Relaxed structures: Zn3SSe2

In Zn3SSe2, every Zn atom was replaced by Mg or Cd. Each began in the structure of Zn3SSe2, and the atoms and the lattice relaxed within its symmetry.

Zn3SSe2 (P3m1), relaxed in PBEsol (Quantum ESPRESSO):
{"group": "P3m1", "cell": {"a": 3.915, "c": 9.598}, "sites": [["S", "1a", 0, 0, 0.7487], ["Se", "1b", "1/3", "2/3", 0.422], ["Se", "1c", "2/3", "1/3", 0.0798], ["Zn", "1a", 0, 0, 0.9901], ["Zn", "1b", "1/3", "2/3", 0.6762], ["Zn", "1c", "2/3", "1/3", 0.3331]]}

Zn3SSe2 (P3m1), relaxed in LDA (CP2K):
{"group": "P3m1", "cell": {"a": 3.885, "c": 9.524}, "sites": [["S", "1a", 0, 0, 0.7487], ["Se", "1b", "1/3", "2/3", 0.4221], ["Se", "1c", "2/3", "1/3", 0.0797], ["Zn", "1a", 0, 0, 0.9901], ["Zn", "1b", "1/3", "2/3", 0.6765], ["Zn", "1c", "2/3", "1/3", 0.333]]}

Mg3SSe2 (P3m1), relaxed in PBEsol (Quantum ESPRESSO):
{"group": "P3m1", "cell": {"a": 4.126, "c": 10.127}, "sites": [["Mg", "1a", 0, 0, 0.9898], ["Mg", "1b", "1/3", "2/3", 0.6764], ["Mg", "1c", "2/3", "1/3", 0.3332], ["S", "1a", 0, 0, 0.7484], ["Se", "1b", "1/3", "2/3", 0.4227], ["Se", "1c", "2/3", "1/3", 0.0795]]}

Cd3SSe2 (P3m1), relaxed in PBEsol (Quantum ESPRESSO):
{"group": "P3m1", "cell": {"a": 4.244, "c": 10.411}, "sites": [["Cd", "1a", 0, 0, 0.9907], ["Cd", "1b", "1/3", "2/3", 0.6758], ["Cd", "1c", "2/3", "1/3", 0.333], ["S", "1a", 0, 0, 0.748], ["Se", "1b", "1/3", "2/3", 0.4222], ["Se", "1c", "2/3", "1/3", 0.0803]]}

Cd3SSe2 (P3m1), relaxed in LDA (CP2K):
{"group": "P3m1", "cell": {"a": 4.213, "c": 10.328}, "sites": [["Cd", "1a", 0, 0, 0.9914], ["Cd", "1b", "1/3", "2/3", 0.6752], ["Cd", "1c", "2/3", "1/3", 0.333], ["S", "1a", 0, 0, 0.7481], ["Se", "1b", "1/3", "2/3", 0.4219], ["Se", "1c", "2/3", "1/3", 0.0804]]}
